BeMgZn2S4 (P-42m)

BeMgZn2S4 was derived from BeZn3S4 (P-43m) by replacing 33.3% of the Zn by Mg in an ordered pattern.

How was it computed?
r2SCAN: meta-GGA DFT (our DFT code), gave the structure
HSE06: hybrid DFT (our DFT code), at the r2SCAN geometry
PBEsol: plane-wave DFT (VASP), relaxed for itself

Computing times, on virtual CPUs of a shared AMD EPYC server
Method | k-points | One run
r2SCAN (our DFT code) | 5×5×5 | 33 s on 1 CPU
PBEsol (VASP) | 5×5×5 | not given
r2SCAN+D4 (our DFT code) | 5×5×5 | 18 s on 1 CPU
M06-SX (VASP) | 3×3×3 | not given
HSE06 (our DFT code) | 3×3×3 | 44 s on 1 CPU
HSE06+BSE (VASP) | 7×7×7 | not given
One run is the wall time to compute the 8-atom cell from scratch, at fixed geometry with those k-points, plus any analysis of its bands, orbitals and charges, which differs between methods. The time of a method with +BSE in its name includes its semilocal bands and screening, but not the run whose gap it borrows.

The formation energy's elemental references include the S8 molecule.

What does the calculation predict?
Property | r2SCAN | HSE06 | PBEsol
Band gap (eV) | 3.52 | 4.13 | 2.88
Formation energy (eV/atom) | −1.186 | n/a | −0.999
Volume per atom (Å³) | 18.90 | n/a | 18.61
Mean static permittivity | 7.9 | n/a | n/a
Bulk modulus (GPa) | n/a | n/a | 77
Harmonic-mean electron mass (m_e) | 0.264 | n/a | 0.242

In r2SCAN the gap is direct; the valence edge is mainly S p; the conduction edge is mainly Zn s and S s. Excitons were added by the Bethe-Salpeter equation (HSE06+BSE, in VASP), on PBEsol bands moved rigidly to the gap of HSE06. The equation's k-mesh and limited bands can put its refractive index 5% off, or 10% near the absorption edge. HSE06's gap is often 1 to 3 eV too narrow in a wide-gap crystal, and about 1 eV in a thin film, which puts the excitons too low by as much, and an index up to 15% too high. In HSE06+BSE, the mean refractive index at 589 nm is 2.46.

What is known of its stability?
At 0 K, r2SCAN finds no imaginary vibration at the zone centre. Its r2SCAN energy of mixing from BeZn3S4 and BeMg3S4 in the P-43m structure is +8 meV/atom.

Where are the atoms?
data_BeMgZn2S4
_symmetry_space_group_name_H-M 'P-42m'
_symmetry_Int_Tables_number 111
_cell_length_a 5.361
_cell_length_b 5.361
_cell_length_c 5.261
_cell_angle_alpha 90
_cell_angle_beta 90
_cell_angle_gamma 90
loop_
_atom_site_label
_atom_site_fract_x
_atom_site_fract_y
_atom_site_fract_z
Be1 0 0 0
S1 0.2297 0.2297 0.7594
Mg1 0.5 0.5 0
Zn1 0 0.5 0.5

Mg has 4 S at 2.41 Å; Be has 4 S at 2.15 Å; Zn has 4 S at 2.34 Å.